Monoclinic VPtSe3Te from first principles

The starting structure is that of PtSe2 (P-3m1), with 1/2 of the Pt replaced by V and 1/4 of the Se replaced by Te in one ordered arrangement.

VASP relaxed the cell in r2SCAN+D3(BJ), with PBE PAW potentials (V_sv, Se, Te, Pt), a 500 eV cutoff, Gaussian smearing of 0.1 eV. A copy was also relaxed with rev-vdW-DF2 (VASP).

Computing times, on virtual CPUs of a shared Intel Xeon server
Method | k-points | One run
r2SCAN+D3(BJ) (VASP) | 10×7×10 | not given
r2SCAN+D3(BJ) (GPAW) | 10×7×10 | 17 min on 8 CPUs
rev-vdW-DF2 (VASP) | 10×7×10 | not given
MS-PBEl (VASP) | 10×7×10 | not given
HSE06+D3(BJ) (VASP) | 6×4×6 | not given
PBEsol+DMFT (w2dynamics) | 10×6×10 | not given
One run is the wall time to compute the 6-atom cell from scratch, at fixed geometry with those k-points, plus any analysis of its bands, orbitals and charges, which differs between methods. DMFT's k-points and times are for primitive cells, which can have fewer atoms, and one run covers its bands and all the iterations of its loop.

r2SCAN+D3(BJ) tends to overstate a metal's moments. The density of states is a broadened average over interpolated bands, and can be 20% or more from the value at the Fermi level itself. The spins were started parallel, and another order may lie lower.

Property | Method and value
Formation energy (eV/atom) | r2SCAN+D3(BJ) gives −0.564, rev-vdW-DF2 gives −0.460
Spin moment per atom (μB) | r2SCAN+D3(BJ) gives 0.17, rev-vdW-DF2 gives 0.14
Volume per atom (Å³) | r2SCAN+D3(BJ) gives 22.15, rev-vdW-DF2 gives 21.91
Density of states at E_F (states/eV per atom) | r2SCAN+D3(BJ) gives 0.18, rev-vdW-DF2 gives 0.49

It has no band gap in r2SCAN+D3(BJ), and the states at the Fermi level are mainly Se p, Pt d and V d. Dynamical mean-field theory (PBEsol+DMFT in w2dynamics; U = 4.9 eV and J = 0.64 eV on V d; a static U of 3 eV on Se p and 2 eV on Te p) describes the paramagnet at 600 K. Such results depend on U and J, and some true Mott insulators stay metals. The paramagnet is a bad metal, in which d electrons of V scatter too strongly to form quasiparticles, so it has no mass enhancement. It has unscreened d moments of up to 1.2 μB.

data_VPtSe3Te
_symmetry_space_group_name_H-M 'Cm'
_symmetry_Int_Tables_number 8
_cell_length_a 13.146
_cell_length_b 3.675
_cell_length_c 6.048
_cell_angle_alpha 90
_cell_angle_beta 114.52
_cell_angle_gamma 90
loop_
_atom_site_label
_atom_site_fract_x
_atom_site_fract_y
_atom_site_fract_z
V1 0 0 0.0557
Se1 0.6038 0 0.931
Se2 0.3658 0 0.0323
Se3 0.142 0 0.4545
Te1 0.8829 0 0.5555
Pt1 0.5055 0 0.4711